Computed properties of NbCr2RuCN (Pm)

NbCr2RuCN was derived from NbCr2RuN2 (P4mm; itself made from NbCrN by substitution) by making a 2 + 2 superlattice of N and C (100) planes.

Structure relaxed by PBE in a DFT program. Also run on that structure: r2SCAN. Relaxed separately: the machine-learned potential PET-OMat-S.

Computing times, on virtual CPUs of a shared Intel Xeon (Granite Rapids) server
Method | k-points | One run
PBE | 10×5×4 | 84 s on 2 CPUs
r2SCAN | 10×5×4 | 2.7 min on 1 CPU
HSE06 | 6×3×2 | 80 s on 6 CPUs
PET-OMat-S | n/a | under 1 s on 1 CPU
One run is the wall time to compute the 12-atom cell from scratch, at fixed geometry with those k-points, plus any analysis of its bands, orbitals and charges, which differs between methods.

A machine-learned potential finds that this structure, once disturbed, distorts and gains at least 5 meV per atom. The density of states is a broadened average over interpolated bands, and can be 20% or more from the value at the Fermi level itself. The properties listed below are for a state with no moment on Cr. The formation energy's elemental references include diamond-cubic C. A review of the runs doubts the density of states and formation energy from PBE, r2SCAN and HSE06, as a missing or small moment may come from starting with too little spin, or none.

Monoclinic, Pm (No. 6), with a = 6.117 Å, b = 3.083 Å, c = 7.107 Å, β = 90.8°
C 1a (0.004, 0, 0.855), 1b (0.766, 1/2, 0.158)
N 1a (0.507, 0, 0.849), 1b (0.280, 1/2, 0.151)
Cr 1a (0.998, 0, 0.576), 1a (0.484, 0, 0.576), 1b (0.740, 1/2, 0.422), 1b (0.245, 1/2, 0.405)
Nb 1b (0.752, 1/2, 0.840), 1b (0.249, 1/2, 0.847)
Ru 1a (0.971, 0, 0.155), 1a (0.505, 0, 0.168)

At 0 K, PET-OMat-S finds it unstable, with imaginary vibration at the zone centre (down to 122i cm⁻¹).

Property | PBE | PET-OMat-S | r2SCAN
Formation energy (eV/atom) | −0.098 | −0.060 | n/a
Volume per atom (Å³) | 11.17 | 11.32 | n/a
Density of states within 0.4 eV of E_F (states/eV per atom) | 0.69 | n/a | 0.62

It has no band gap in PBE, and the states at the Fermi level are mainly Cr d and Ru d.